Crystal record: MgFe2F6 (R-3)

MgFe2F6 was modelled from MgMn2F6 (R-3) by replacing Mn by Fe.

How was it computed?
We optimised the atoms and lattice with plane-wave PBEsol in our DFT code, keeping the symmetry. We then ran local-orbital PBEsol+U (SIESTA; U = 3 eV on Co 3d, U = 4 eV on Cr 3d, U = 4.5 eV on Fe 3d, U = 3.5 eV on Mn 3d, U = 4.5 eV on Ni 3d) on the result. For comparison we relaxed it with the machine-learned potential MACE-MPA-0.

Computing times, on virtual CPUs of a shared AMD EPYC server
Method | k-points | One run
PBEsol (our DFT code) | 5×5×5 | 24 s on 1 CPU
PBEsol+U (SIESTA) | 5×5×5 | not given
TASK (VASP) | 5×5×5 | not given
HSE06 (Quantum ESPRESSO) | 3×3×3 | not given
r2SCAN0 (our DFT code) | 3×3×3 | 60 s on 1 CPU
MACE-MPA-0 | n/a | under 1 s on 1 CPU
PBEsol+DMFT (w2dynamics) | 8×8×8 | not given
One run is the wall time to compute the 9-atom cell from scratch, at fixed geometry with those k-points, plus any analysis of its bands, orbitals and charges, which differs between methods. Semilocal runs correct the energies, forces and stresses of r2SCAN0 (our DFT code) for a coarse k-mesh, and a single run's time leaves them out. DMFT's k-points and times are for primitive cells, which can have fewer atoms, and one run covers its bands and all the iterations of its loop.

Bulk MgFe2F6 was computed with parallel spins. At its relaxed geometry under PBEsol, the lower of two antiparallel starts ends within 15 meV per magnetic atom, so the true order is left open.

Where are the atoms?
Trigonal, R-3 (No. 148, hexagonal axes), with a = 5.040 Å, c = 15.681 Å
F 18f (0.3602, 0.0457, 0.2484)
Mg 3a (0, 0, 0)
Fe 6c (0, 0, 0.1805)

What does the calculation predict?
Property | Method and value
Band gap (eV) | PBEsol gives 0.00, PBEsol+U gives 2.21
Formation energy (eV/atom) | PBEsol gives −2.289
Spin moment per atom (μB) | PBEsol gives 0.89, PBEsol+U gives 0.89
Volume per atom (Å³) | PBEsol gives 12.78, MACE-MPA-0 gives 16.46
Bulk modulus (GPa) | MACE-MPA-0 gives 54
Highest TO phonon at Γ (cm⁻¹) | PBEsol gives 476, MACE-MPA-0 gives 448

It has no band gap in PBEsol. r2SCAN in our DFT code has no result, as it relaxes the crystal to another structure. TASK in the program GPAW has no result, as it didn't converge within the allowed steps. Dynamical mean-field theory (PBEsol+DMFT in w2dynamics; U = 7.2 eV and J = 0.82 eV on Fe d; a static U of 12 eV on F p) describes the paramagnet at 600 K. Such results depend on U and J. The paramagnet is an insulator, but the Monte Carlo doesn't settle the size of its gap. It has unscreened d moments of up to 3.9 μB.

What is known of its stability?
At 0 K, PBEsol finds it unstable, with imaginary vibration at the zone centre (down to 220i cm⁻¹).